Computed properties of Sn3Ge4SeTe6 (C2/m)

The starting structure is that of GeTe (Fm-3m), with 1/7 of the Te replaced by Se and 3/7 of the Ge replaced by Sn in one ordered arrangement.

VASP relaxed the cell in r2SCAN, with PBE PAW potentials (Ge_d, Se, Sn_d, Te), a 500 eV cutoff, Gaussian smearing of 0.1 eV. That geometry also served for the hybrid HSE06 (VASP). A copy was also relaxed with PBEsol (VASP).

Computing times, on virtual CPUs of a shared Intel Xeon server
Method | k-points | One run
r2SCAN (VASP) | 6×6×3 | not given
r2SCAN (GPAW) | 6×6×3 | 34 min on 8 CPUs
PBEsol (VASP) | 6×6×3 | not given
TPSS (VASP) | 6×6×3 | not given
HSE06 (VASP) | 3×3×2 | not given
One run is the wall time to compute the 14-atom cell from scratch, at fixed geometry with those k-points, plus any analysis of its bands, orbitals and charges, which differs between methods.

A machine-learned potential finds that this structure, once disturbed, distorts and gains at least 22 meV per atom. Spin-orbit coupling is left out of the properties listed below, though the crystal holds Te.

The crystal is monoclinic (C2/m). Its primitive cell in POSCAR format:
Sn3Ge4SeTe6
1.0
6.919 -3.056 0.0105
6.919 3.056 0.0105
-1.3691 0 9.5256
Ge Se Sn Te
4 1 3 6
Direct
0.845 0.845 0.5687
0.155 0.155 0.4313
0.7228 0.7228 0.1536
0.2772 0.2772 0.8464
0.5 0.5 0
0.5691 0.5691 0.733
0.4309 0.4309 0.267
0 0 0
0.9214 0.9214 0.2922
0.2152 0.2152 0.144
0.7848 0.7848 0.856
0.0786 0.0786 0.7078
0.3491 0.3491 0.5729
0.6509 0.6509 0.4271

At 0 K, the machine-learned potential PET-OMat-S finds it unstable, with imaginary vibration at the zone centre (down to 87i cm⁻¹).

Property | Method and value
Band gap (eV) | r2SCAN gives 0.21, HSE06 gives 0.44, PBEsol gives 0.00
Formation energy (eV/atom) | r2SCAN gives −0.111, PBEsol gives −0.171
Volume per atom (Å³) | r2SCAN gives 28.78, PBEsol gives 27.45